Relaxed structures from a DFT study of S on Ge's site in Ge (Fd-3m); neutral

They can include metastable forms, forms that only their symmetry keeps from distorting, and reference structures, such as a clean host or a free molecule. Many lattices were held, and may come from another functional.

A supercell with the defect (63 Ge and 1 S atoms), relaxed in r2SCAN:
64
Lattice="0 0 11.3609 0 -11.3609 0 11.3609 0 0" pbc="T T T"
S 0.71 -10.651 0.712
Ge 6.39 -10.652 0.713
Ge 3.555 -7.807 0.728
Ge 9.224 -7.806 0.696
Ge 0.71 -4.972 0.713
Ge 6.39 -4.971 0.713
Ge 3.555 -2.136 0.697
Ge 9.225 -2.136 0.728
Ge 4.979 -9.23 2.135
Ge 2.132 -6.383 2.135
Ge 7.81 -6.392 2.135
Ge 4.969 -3.551 2.135
Ge 10.648 -3.561 2.134
Ge 7.8 -0.713 2.135
Ge 10.612 -9.193 2.17
Ge 2.168 -0.75 2.171
Ge 9.225 -10.668 3.557
Ge 3.555 -10.636 3.558
Ge 0.726 -7.807 3.558
Ge 6.395 -7.809 3.555
Ge 3.552 -4.966 3.555
Ge 9.228 -4.977 3.555
Ge 0.692 -2.137 3.557
Ge 6.384 -2.133 3.555
Ge 2.132 -9.23 4.983
Ge 7.811 -9.23 4.972
Ge 4.97 -6.391 4.973
Ge 10.648 -6.392 4.972
Ge 2.132 -3.55 4.972
Ge 7.811 -3.551 4.972
Ge 4.969 -0.713 4.973
Ge 10.648 -0.713 4.982
Ge 0.71 -10.652 6.393
Ge 6.39 -10.652 6.392
Ge 3.552 -7.809 6.398
Ge 9.227 -7.809 6.387
Ge 0.71 -4.971 6.392
Ge 6.39 -4.971 6.393
Ge 3.552 -2.133 6.388
Ge 9.228 -2.134 6.398
Ge 4.97 -9.23 7.813
Ge 10.648 -9.23 7.803
Ge 2.132 -6.392 7.813
Ge 7.81 -6.392 7.813
Ge 4.969 -3.551 7.813
Ge 10.648 -3.551 7.813
Ge 2.132 -0.713 7.804
Ge 7.81 -0.713 7.813
Ge 3.556 -10.668 9.228
Ge 9.225 -10.636 9.228
Ge 0.693 -7.806 9.227
Ge 6.384 -7.809 9.231
Ge 3.552 -4.977 9.231
Ge 9.228 -4.966 9.231
Ge 0.726 -2.137 9.228
Ge 6.396 -2.134 9.231
Ge 2.168 -9.192 10.613
Ge 10.612 -0.75 10.614
Ge 7.801 -9.23 10.651
Ge 4.97 -6.392 10.651
Ge 10.648 -6.382 10.651
Ge 2.133 -3.561 10.651
Ge 7.811 -3.551 10.651
Ge 4.98 -0.713 10.651

A supercell with the defect (215 Ge and 1 S atoms), relaxed in r2SCAN:
216
Lattice="0 0 17.0413 0 -17.0413 0 17.0413 0 0" pbc="T T T"
S 0.694 -16.316 0.725
Ge 6.402 -16.334 0.708
Ge 12.063 -16.336 0.705
Ge 3.572 -13.476 0.726
Ge 9.232 -13.49 0.71
Ge 14.915 -13.496 0.67
Ge 12.079 -10.66 0.702
Ge 0.714 -10.643 0.706
Ge 6.401 -10.65 0.709
Ge 3.555 -7.811 0.71
Ge 9.236 -7.816 0.709
Ge 14.911 -7.812 0.709
Ge 0.712 -4.982 0.707
Ge 6.387 -4.967 0.711
Ge 12.07 -4.982 0.708
Ge 14.896 -2.151 0.725
Ge 3.544 -2.124 0.704
Ge 9.231 -2.135 0.71
Ge 4.988 -14.911 2.131
Ge 10.648 -14.911 2.131
Ge 2.142 -12.052 2.127
Ge 7.814 -12.067 2.133
Ge 13.502 -12.082 2.13
Ge 4.977 -9.227 2.13
Ge 10.656 -9.236 2.13
Ge 16.33 -9.228 2.131
Ge 2.131 -6.392 2.134
Ge 7.81 -6.39 2.132
Ge 13.488 -6.393 2.132
Ge 10.648 -3.557 2.129
Ge 16.331 -3.566 2.13
Ge 4.962 -3.542 2.139
Ge 7.813 -0.712 2.135
Ge 13.472 -0.721 2.126
Ge 16.295 -14.874 2.167
Ge 2.162 -0.739 2.212
Ge 14.915 -16.371 3.545
Ge 0.751 -13.495 3.547
Ge 12.075 -13.496 3.545
Ge 9.238 -10.653 3.548
Ge 14.916 -10.655 3.545
Ge 6.395 -7.811 3.55
Ge 12.074 -7.817 3.548
Ge 9.232 -4.975 3.549
Ge 3.572 -16.315 3.565
Ge 9.232 -16.332 3.551
Ge 6.399 -13.487 3.554
Ge 3.561 -10.642 3.554
Ge 0.711 -7.812 3.551
Ge 3.549 -4.97 3.553
Ge 14.908 -4.979 3.553
Ge 0.695 -2.15 3.564
Ge 6.391 -2.129 3.553
Ge 12.063 -2.141 3.553
Ge 2.142 -14.914 4.989
Ge 7.814 -14.908 4.975
Ge 13.502 -14.912 4.96
Ge 4.974 -12.067 4.974
Ge 10.653 -12.071 4.971
Ge 16.332 -12.081 4.96
Ge 2.133 -9.226 4.974
Ge 7.814 -9.23 4.971
Ge 13.49 -9.234 4.971
Ge 4.972 -6.39 4.972
Ge 10.65 -6.394 4.97
Ge 16.329 -6.393 4.974
Ge 2.134 -3.553 4.983
Ge 7.811 -3.551 4.972
Ge 13.488 -3.553 4.973
Ge 4.974 -0.714 4.984
Ge 10.646 -0.712 4.973
Ge 16.335 -0.72 4.988
Ge 0.714 -16.335 6.398
Ge 6.401 -16.332 6.392
Ge 12.079 -16.34 6.382
Ge 3.561 -13.487 6.399
Ge 9.238 -13.493 6.388
Ge 14.916 -13.496 6.386
Ge 0.718 -10.659 6.383
Ge 12.075 -10.656 6.386
Ge 6.396 -10.65 6.392
Ge 3.552 -7.807 6.395
Ge 9.233 -7.813 6.39
Ge 14.913 -7.817 6.388
Ge 0.711 -4.981 6.391
Ge 6.391 -4.971 6.391
Ge 12.07 -4.976 6.391
Ge 3.552 -2.132 6.395
Ge 9.228 -2.131 6.394
Ge 14.908 -2.141 6.398
Ge 4.977 -14.912 7.815
Ge 10.656 -14.912 7.806
Ge 16.33 -14.91 7.814
Ge 2.133 -12.068 7.816
Ge 7.814 -12.071 7.811
Ge 13.49 -12.07 7.808
Ge 4.971 -9.229 7.812
Ge 10.652 -9.232 7.809
Ge 16.331 -9.236 7.806
Ge 2.128 -6.388 7.819
Ge 7.81 -6.39 7.812
Ge 13.491 -6.394 7.811
Ge 4.97 -3.55 7.816
Ge 10.649 -3.551 7.812
Ge 16.332 -3.557 7.814
Ge 2.132 -0.712 7.819
Ge 7.808 -0.708 7.819
Ge 13.489 -0.712 7.815
Ge 3.555 -16.331 9.231
Ge 9.236 -16.332 9.226
Ge 14.911 -16.332 9.229
Ge 0.711 -13.49 9.229
Ge 6.395 -13.491 9.23
Ge 12.074 -13.493 9.224
Ge 9.233 -10.651 9.229
Ge 14.913 -10.654 9.224
Ge 3.551 -10.647 9.234
Ge 0.711 -7.816 9.225
Ge 6.391 -7.81 9.231
Ge 12.071 -7.813 9.228
Ge 3.551 -4.971 9.232
Ge 9.23 -4.971 9.231
Ge 14.912 -4.975 9.23
Ge 0.71 -2.136 9.23
Ge 6.391 -2.131 9.232
Ge 12.067 -2.131 9.233
Ge 2.131 -14.907 10.649
Ge 13.488 -14.909 10.648
Ge 10.651 -12.071 10.648
Ge 16.329 -12.067 10.648
Ge 13.491 -9.231 10.648
Ge 16.327 -0.712 10.648
Ge 7.81 -14.91 10.652
Ge 4.972 -12.07 10.651
Ge 2.128 -9.223 10.654
Ge 7.81 -9.23 10.651
Ge 4.968 -6.388 10.654
Ge 10.649 -6.39 10.651
Ge 16.329 -6.39 10.651
Ge 13.489 -3.552 10.65
Ge 2.128 -3.549 10.655
Ge 7.808 -3.548 10.654
Ge 4.969 -0.708 10.655
Ge 10.643 -0.708 10.653
Ge 0.712 -16.334 12.06
Ge 6.387 -16.33 12.074
Ge 12.07 -16.333 12.06
Ge 3.549 -13.488 12.071
Ge 9.232 -13.492 12.067
Ge 14.908 -13.488 12.063
Ge 0.711 -10.65 12.06
Ge 6.391 -10.65 12.07
Ge 12.07 -10.65 12.066
Ge 3.551 -7.809 12.07
Ge 9.23 -7.81 12.071
Ge 14.912 -7.812 12.066
Ge 0.709 -4.968 12.074
Ge 6.392 -4.972 12.069
Ge 12.07 -4.972 12.07
Ge 3.552 -2.132 12.072
Ge 9.229 -2.131 12.07
Ge 14.908 -2.13 12.07
Ge 4.962 -14.902 13.5
Ge 10.648 -14.913 13.484
Ge 16.331 -14.912 13.475
Ge 2.134 -12.059 13.489
Ge 7.811 -12.07 13.49
Ge 13.488 -12.068 13.488
Ge 4.97 -9.226 13.491
Ge 10.649 -9.23 13.491
Ge 16.332 -9.228 13.485
Ge 2.128 -6.387 13.493
Ge 7.808 -6.388 13.493
Ge 13.489 -6.391 13.489
Ge 10.645 -3.551 13.491
Ge 4.97 -3.55 13.492
Ge 16.322 -3.543 13.499
Ge 2.125 -0.706 13.489
Ge 7.807 -0.708 13.493
Ge 13.478 -0.714 13.488
Ge 3.544 -16.337 14.918
Ge 9.231 -16.331 14.906
Ge 14.896 -16.316 14.89
Ge 0.695 -13.477 14.891
Ge 6.391 -13.488 14.912
Ge 12.063 -13.488 14.9
Ge 3.552 -10.647 14.91
Ge 9.228 -10.647 14.91
Ge 14.908 -10.643 14.901
Ge 0.71 -7.811 14.906
Ge 6.391 -7.809 14.91
Ge 12.067 -7.808 14.91
Ge 3.552 -4.969 14.909
Ge 9.229 -4.971 14.91
Ge 14.908 -4.971 14.912
Ge 0.715 -2.124 14.917
Ge 6.39 -2.132 14.909
Ge 12.066 -2.133 14.909
Ge 7.813 -14.907 16.33
Ge 13.472 -14.915 16.32
Ge 2.162 -14.829 16.302
Ge 4.974 -12.058 16.328
Ge 10.646 -12.069 16.329
Ge 16.335 -12.053 16.321
Ge 2.132 -9.223 16.329
Ge 7.808 -9.223 16.334
Ge 13.489 -9.226 16.329
Ge 4.968 -6.387 16.333
Ge 10.643 -6.388 16.333
Ge 16.327 -6.393 16.329
Ge 2.125 -3.552 16.336
Ge 13.478 -3.554 16.327
Ge 7.807 -3.549 16.333
Ge 4.973 -0.705 16.336
Ge 10.643 -0.713 16.329
Ge 16.248 -0.741 16.3

A supercell with the defect (63 Ge and 1 S atoms), relaxed in HSE06 with r2SCAN's correction to the forces for the k-mesh:
64
Lattice="0 0 11.3504 0 -11.3504 0 11.3504 0 0" pbc="T T T"
S 0.71 -10.642 0.709
Ge 6.385 -10.642 0.709
Ge 3.552 -7.8 0.724
Ge 9.219 -7.8 0.693
Ge 0.71 -4.967 0.709
Ge 6.385 -4.967 0.709
Ge 3.552 -2.133 0.693
Ge 9.219 -2.133 0.724
Ge 4.974 -9.219 2.131
Ge 2.13 -6.375 2.131
Ge 7.804 -6.385 2.131
Ge 10.638 -3.555 2.131
Ge 4.964 -3.545 2.131
Ge 7.793 -0.711 2.131
Ge 10.606 -9.187 2.163
Ge 2.162 -0.743 2.163
Ge 6.391 -7.802 3.548
Ge 3.55 -4.961 3.548
Ge 9.221 -4.973 3.548
Ge 6.38 -2.131 3.548
Ge 9.219 -10.657 3.551
Ge 3.552 -10.626 3.551
Ge 0.726 -7.8 3.551
Ge 0.695 -2.133 3.551
Ge 2.13 -9.219 4.976
Ge 7.804 -9.22 4.966
Ge 4.965 -6.384 4.966
Ge 10.639 -6.385 4.966
Ge 2.129 -3.545 4.966
Ge 7.803 -3.546 4.966
Ge 4.964 -0.71 4.966
Ge 10.638 -0.711 4.976
Ge 0.71 -10.642 6.384
Ge 6.385 -10.642 6.384
Ge 3.55 -7.802 6.39
Ge 9.221 -7.802 6.378
Ge 0.71 -4.967 6.384
Ge 6.385 -4.967 6.384
Ge 3.55 -2.131 6.378
Ge 9.221 -2.131 6.39
Ge 4.964 -9.22 7.805
Ge 10.638 -9.219 7.795
Ge 2.129 -6.385 7.805
Ge 7.803 -6.384 7.805
Ge 4.965 -3.546 7.805
Ge 10.639 -3.545 7.805
Ge 2.13 -0.711 7.795
Ge 7.804 -0.71 7.805
Ge 3.552 -10.657 9.217
Ge 9.219 -10.626 9.217
Ge 0.695 -7.8 9.217
Ge 6.38 -7.802 9.219
Ge 3.55 -4.973 9.219
Ge 9.221 -4.961 9.219
Ge 0.726 -2.133 9.217
Ge 6.391 -2.131 9.219
Ge 2.162 -9.187 10.608
Ge 7.793 -9.219 10.64
Ge 4.964 -6.385 10.64
Ge 10.638 -6.375 10.64
Ge 2.13 -3.555 10.64
Ge 7.804 -3.545 10.64
Ge 4.974 -0.711 10.64
Ge 10.606 -0.743 10.608

A supercell with the defect (63 Ge and 1 S atoms), relaxed in PBEsol with r2SCAN's correction to the forces for the k-mesh:
64
Lattice="0 0 11.4023 0 -11.4023 0 11.4023 0 0" pbc="T T T"
S 0.714 -10.691 0.712
Ge 6.415 -10.691 0.712
Ge 3.568 -7.836 0.733
Ge 9.261 -7.836 0.69
Ge 0.714 -4.989 0.712
Ge 6.415 -4.989 0.712
Ge 3.568 -2.143 0.69
Ge 9.261 -2.143 0.733
Ge 5 -9.261 2.142
Ge 2.14 -6.4 2.142
Ge 7.841 -6.415 2.143
Ge 4.985 -3.56 2.143
Ge 10.686 -3.575 2.142
Ge 7.825 -0.715 2.142
Ge 10.659 -9.234 2.168
Ge 2.166 -0.741 2.168
Ge 3.568 -10.669 3.567
Ge 9.261 -10.712 3.567
Ge 0.735 -7.836 3.567
Ge 6.42 -7.837 3.566
Ge 3.567 -4.984 3.566
Ge 9.262 -4.995 3.566
Ge 0.692 -2.143 3.567
Ge 6.409 -2.142 3.566
Ge 2.14 -9.261 5.002
Ge 7.841 -9.259 4.987
Ge 4.988 -6.413 4.99
Ge 10.684 -6.415 4.987
Ge 2.141 -3.56 4.987
Ge 7.838 -3.563 4.99
Ge 4.985 -0.716 4.987
Ge 10.686 -0.715 5.002
Ge 0.714 -10.691 6.413
Ge 6.415 -10.691 6.413
Ge 3.567 -7.837 6.418
Ge 9.262 -7.837 6.407
Ge 0.714 -4.989 6.413
Ge 6.415 -4.989 6.413
Ge 3.567 -2.142 6.407
Ge 9.262 -2.142 6.418
Ge 4.985 -9.259 7.842
Ge 10.686 -9.261 7.827
Ge 2.141 -6.415 7.842
Ge 7.838 -6.413 7.84
Ge 4.988 -3.563 7.84
Ge 10.684 -3.56 7.842
Ge 2.14 -0.715 7.827
Ge 7.841 -0.716 7.842
Ge 3.568 -10.712 9.259
Ge 9.261 -10.669 9.259
Ge 0.692 -7.836 9.259
Ge 6.409 -7.837 9.26
Ge 3.567 -4.995 9.26
Ge 9.262 -4.984 9.26
Ge 0.735 -2.143 9.259
Ge 6.42 -2.142 9.26
Ge 7.825 -9.261 10.688
Ge 2.166 -9.234 10.661
Ge 4.985 -6.415 10.686
Ge 10.686 -6.4 10.688
Ge 2.14 -3.575 10.688
Ge 7.841 -3.56 10.686
Ge 5 -0.715 10.688
Ge 10.659 -0.741 10.661
